Tetragonal Ge5STe4 from first principles

Ge5STe4 was derived from Pb5STe4 (I4/mmm; itself made from Pb5SeTe4 by substitution) by replacing Pb by Ge.

We optimised the atoms and lattice with plane-wave PBE in VASP, keeping the symmetry. For comparison we relaxed it with the machine-learned potential PET-OMAD-S.

Computing times, on virtual CPUs of a shared server
Method | k-points | One run
PBE (VASP) | 6×6×6 | 2.4 min on 2 CPUs
r2SCAN (VASP) | 6×6×6 | 12 min on 1 CPU
PET-OMAD-S | n/a | under 1 s on 1 CPU
One run is the wall time to compute the 10-atom cell from scratch, at fixed geometry with those k-points, plus any analysis of its bands, orbitals and charges, which differs between methods.

A machine-learned potential finds that this structure, once disturbed, distorts and gains at least 42 meV per atom. Spin-orbit coupling is left out of the properties listed below, though the crystal holds Te. The formation energy's elemental references include the S8 molecule.

Property | Method and value
Band gap (eV) | PBE gives 0.08
Formation energy (eV/atom) | PBE gives −0.059, PET-OMAD-S gives −0.093
Volume per atom (Å³) | PBE gives 25.95, PET-OMAD-S gives 24.45
Bulk modulus (GPa) | PET-OMAD-S gives 53

The PBE gap is so narrow that the bands may be crossed or inverted.

At 0 K, PET-OMAD-S finds it unstable, with imaginary vibration at the zone centre (down to 144i cm⁻¹).

data_Ge5STe4
_symmetry_space_group_name_H-M 'I4/mmm'
_symmetry_Int_Tables_number 139
_cell_length_a 4.191
_cell_length_b 4.191
_cell_length_c 29.548
_cell_angle_alpha 90
_cell_angle_beta 90
_cell_angle_gamma 90
loop_
_atom_site_label
_atom_site_fract_x
_atom_site_fract_y
_atom_site_fract_z
S1 0 0 0.5
Te1 0 0 0.0988
Te2 0 0 0.3019
Ge1 0 0 0.2027
Ge2 0 0 0.4097
Ge3 0 0 0